Relaxed structures: AuSbV2O7

The amount of Ti in AuSbV2O7 was varied, by putting it in place of one V atom in cells of 33 and 22 atoms. In each cell the atoms and the lattice relaxed.

AuSbV2O7 (C2), relaxed in PBEsol (Quantum ESPRESSO):
{"group": "C2", "cell": {"a": 7.366, "b": 8.772, "c": 5.205, "beta": 102.91}, "sites": [["Au", "2b", 0, 0.8319, 0.5], ["O", "2a", 0, 0.9888, 0], ["O", "4c", 0.1153, 0.4654, 0.7673], ["O", "4c", 0.2347, 0.3391, 0.2928], ["O", "4c", 0.2416, 0.6495, 0.1887], ["Sb", "2b", 0, 0.3034, 0.5], ["V", "4c", 0.2262, 0.9839, 0.9345]]}

Ti substituting for V in AuSbV2O7 (C2), 16.7% Ti, spin-polarized, relaxed in PBEsol (Quantum ESPRESSO):
33
Lattice="3.9967 4.665 -5.0018 -0.1509 6.5216 5.1438 6.4645 0.9903 5.0964" pbc="T T T"
O 4.797 3.483 -1.207
O 1.594 2.057 -1.022
Ti 3.592 4.464 -0.328
O 4.523 5.992 0.098
V 0.95 1.347 0.399
V 5.769 7.124 0.509
O 7.006 6.287 1.22
O 3.046 3.773 1.261
O 7.725 9.393 1.327
O 0.4 2.653 1.453
O 5.163 8.445 1.632
Au 4.822 1.423 2.474
Sb 1.637 4.383 2.538
Sb 7.238 4.421 2.645
Au 9.586 7.145 2.582
Au 3.996 7.164 2.697
Sb 6.266 9.942 2.697
O 8.578 5.733 3.625
O 2.988 5.724 3.677
O 7.556 11.321 3.73
O 2.34 3.107 4.036
O 7.091 8.602 3.991
O 5.148 4.022 4.144
O 9.898 9.815 4.193
V 4.337 5.263 4.803
V 8.978 10.97 4.841
O 6.182 1.187 4.993
O 5.555 6.521 5.127
V 6.624 7.88 5.494
O 7.987 7.245 6.183
O 1.97 6.957 6.372
O 8.458 10.396 6.392
O 5.942 9.095 6.574
